Relaxed structures: ScTaB4

The amount of P in ScTaB4 was varied, by putting it in place of one B atom (site 1 of 2) in cells of 24, 12 and 6 atoms. In each cell the atoms and the lattice relaxed.

P substituting for B (site 1 of 2) in ScTaB4 (Pmmm), 6.25% P, relaxed in PBEsol (VASP):
{"group": "Fmm2", "cell": {"a": 6.775, "b": 12.468, "c": 10.829}, "sites": [["B", "4a", 0, 0, 0.2917], ["B", "4a", 0, 0, 0.4592], ["B", "4a", 0, 0, 0.7797], ["B", "8c", 0, 0.1244, 0.5415], ["B", "8c", 0, 0.1255, 0.2099], ["B", "8c", 0, 0.1265, 0.7065], ["B", "8c", 0, 0.1337, 0.0471], ["B", "8c", 0, 0.2482, 0.4591], ["B", "8c", 0, 0.2499, 0.7914], ["P", "4a", 0, 0, 0.957], ["Sc", "16e", 0.247, 0.1272, 0.374], ["Ta", "8b", 0.25, 0.25, 0.1254], ["Ta", "8d", 0.2479, 0, 0.6274]]}

P substituting for B (site 1 of 2) in ScTaB4 (Pmmm), 12.5% P, relaxed in PBEsol (VASP):
12
Lattice="3.1506 3.4204 0 3.1506 -3.4204 0 3.1506 0 -5.4746" pbc="T T T"
B 4.726 -1.71 -4.561
P 4.726 1.71 -4.563
B 6.195 -1.71 -3.593
B 6.408 1.71 -3.593
Ta 1.575 0.007 -2.704
Ta 4.726 -0.007 -2.704
B 3.143 -1.71 -1.825
B 3.158 1.71 -1.825
B 4.726 -1.71 -1.035
B 4.726 1.71 -0.916
Sc 3.151 0 -0.027
Sc 6.301 0 -0.027

P substituting for B (site 1 of 2) in ScTaB4 (Pmmm), 25% P, relaxed in PBEsol (VASP):
6
Lattice="3.1875 0 0 0 3.4759 0 0 0 5.6883" pbc="T T T"
P 1.594 1.738 0.932
B 0 1.738 2.062
Ta 1.594 0 2.933
B 0 1.738 3.801
B 1.594 1.738 4.579
Sc 0 0 5.601
